Relaxed structures: Co2PtMn

In Co2PtMn, every Co atom was replaced by Ni, Ru or Ir. Each began in the structure of Co2PtMn, and the atoms and the lattice relaxed within its symmetry.

Co2PtMn (Pmmm), spin-polarized, relaxed in PBEsol:
{"group": "Pmmm", "cell": {"a": 2.573, "b": 3.508, "c": 5.162}, "sites": [["Co", "2t", 0.5, 0.5, 0.2283], ["Mn", "1a", 0, 0, 0], ["Pt", "1c", 0, 0, 0.5]]}

Co2PtMn (Pmmm), spin-polarized, relaxed in r2SCAN:
{"group": "Pmmm", "cell": {"a": 2.682, "b": 3.708, "c": 5.194}, "sites": [["Co", "2t", 0.5, 0.5, 0.2414], ["Mn", "1a", 0, 0, 0], ["Pt", "1c", 0, 0, 0.5]]}

Ni2PtMn (Pmmm), spin-polarized, relaxed in PBEsol:
{"group": "Pmmm", "cell": {"a": 2.66, "b": 3.479, "c": 5.228}, "sites": [["Mn", "1a", 0, 0, 0], ["Ni", "2t", 0.5, 0.5, 0.2361], ["Pt", "1c", 0, 0, 0.5]]}

Ni2PtMn (Pmmm), spin-polarized, relaxed in r2SCAN (doubtful):
{"group": "Pmmm", "cell": {"a": 2.697, "b": 3.549, "c": 5.292}, "sites": [["Mn", "1a", 0, 0, 0], ["Ni", "2t", 0.5, 0.5, 0.2401], ["Pt", "1c", 0, 0, 0.5]]}

Ir2PtMn (Pmmm), spin-polarized, relaxed in r2SCAN:
{"group": "Pmmm", "cell": {"a": 2.755, "b": 3.78, "c": 5.486}, "sites": [["Ir", "2t", 0.5, 0.5, 0.2431], ["Mn", "1a", 0, 0, 0], ["Pt", "1c", 0, 0, 0.5]]}

Ir2PtMn (Pmmm), held on the lattice of Co2PtMn, relaxed in PBEsol:
{"group": "Pmmm", "cell": {"a": 2.573, "b": 3.508, "c": 5.162}, "sites": [["Ir", "2t", 0.5, 0.5, 0.2357], ["Mn", "1a", 0, 0, 0], ["Pt", "1c", 0, 0, 0.5]]}

Ir2PtMn (Pmmm), held on the lattice of Co2PtMn, relaxed in r2SCAN:
{"group": "Pmmm", "cell": {"a": 2.681, "b": 3.711, "c": 5.193}, "sites": [["Ir", "2t", 0.5, 0.5, 0.2384], ["Mn", "1a", 0, 0, 0], ["Pt", "1c", 0, 0, 0.5]]}
